Mg3ZnSi4N8 (C2)

This crystal was built from ZnSiN2 (I-42d) by replacing 75% of the Zn by Mg in an ordered pattern.

Method
We optimised the atoms and lattice with plane-wave HSE06 in VASP, keeping the symmetry. For comparison we relaxed it with r2SCAN (VASP) and the machine-learned potential PET-OMat-S+D3(BJ).

Computing times, on virtual CPUs of a shared Intel Xeon server
Method | k-points | One run
HSE06 (VASP) | 3×3×3 | 3.1 min on 12 CPUs
r2SCAN (VASP) | 5×5×4 | 7.3 min on 2 CPUs
mTASK (VASP) | 5×5×4 | 6.9 min on 1 CPU
M06-2X (VASP) | 3×3×3 | 4.5 min on 6 CPUs
G0W0@r2SCAN (VASP) | 3×3×2 | 8.7 min on 16 CPUs
evGW0@PBEsol (VASP) | 3×3×2 | 15 min on 16 CPUs
G0W0+BSE (VASP) | 5×5×4 | 19 min on 16 CPUs
PET-OMat-S+D3(BJ) | n/a | under 1 s on 1 CPU
One run is the wall time to compute the 16-atom cell from scratch, at fixed geometry with those k-points, plus any analysis of its bands, orbitals and charges, which differs between methods. Semilocal runs correct the energies, forces and stresses of HSE06 (VASP) for a coarse k-mesh, and a single run's time leaves them out. The time of a method with +BSE in its name includes its semilocal bands and screening, but not the run whose gap it borrows.

The HSE06 k-mesh is coarse, which can put its gap about 0.05 eV off.

Properties
Band gap (eV): HSE06 gives 4.57, r2SCAN gives 3.82
Formation energy (eV/atom): HSE06 gives −1.184, r2SCAN gives −1.292, PET-OMat-S+D3(BJ) gives −1.235
Volume per atom (Å³): HSE06 gives 10.45, r2SCAN gives 10.46, PET-OMat-S+D3(BJ) gives 10.48
Bulk modulus (GPa): PET-OMat-S+D3(BJ) gives 182
Harmonic-mean electron mass (m_e): r2SCAN gives 0.404
Harmonic-mean hole mass (m_e): r2SCAN gives 1.84

In HSE06 the gap is indirect. The self-consistent evGW0@PBEsol in the program VASP gives a band gap of 4.76 eV. M06-2X typically makes a semiconductor's gap 2.3 eV too wide. The hybrid M06-2X in the program VASP disagrees on the band gap, giving 7.42 eV. Excitons were added by the Bethe-Salpeter equation (G0W0+BSE, in VASP), on PBEsol bands moved rigidly to the gap of G0W0@r2SCAN. The equation's k-mesh and limited bands can put its refractive index 5% off, or 10% near the absorption edge. Too narrow a borrowed gap puts the excitons too low by as much, and an index too high. In G0W0+BSE, the mean refractive index at 589 nm is 2.20.

Stability
At 0 K, PET-OMat-S+D3(BJ) finds no imaginary vibration in a supercell of 64 atoms.

Structure
Monoclinic, C2 (No. 5), with a = 6.427 Å, b = 8.095 Å, c = 6.426 Å, β = 90.0°
N 4c (0.281, 0.626, 0.031), 4c (0.280, 0.124, 0.531), 4c (0.031, 0.874, 0.219), 4c (0.031, 0.376, 0.719)
Si 2a (0, 0.001, 0), 2b (0, 0.499, 1/2), 4c (0.249, 1/4, 0.750)
Mg 2a (0, 0.501, 0), 4c (0.248, 0.250, 0.253)
Zn 2b (0, 0.999, 1/2)